Relaxed structures: GdFe2Ge2

In GdFe2Ge2, every Fe atom was replaced by Cr, Co or Ru. Each began in the structure of GdFe2Ge2, and the atoms and the lattice relaxed within its symmetry.

GdCo2Ge2 (I4/mmm), spin-polarized, relaxed in PBEsol (VASP):
{"group": "I4/mmm", "cell": {"a": 3.918, "c": 10.049}, "sites": [["Co", "4d", 0, 0.5, 0.25], ["Gd", "2a", 0, 0, 0], ["Ge", "4e", 0, 0, 0.3715]]}

GdRu2Ge2 (I4/mmm), held on the lattice of GdFe2Ge2, spin-polarized, relaxed in PBEsol (VASP):
{"group": "I4/mmm", "cell": {"a": 3.985, "c": 9.86}, "sites": [["Gd", "2a", 0, 0, 0], ["Ge", "4e", 0, 0, 0.3788], ["Ru", "4d", 0, 0.5, 0.25]]}
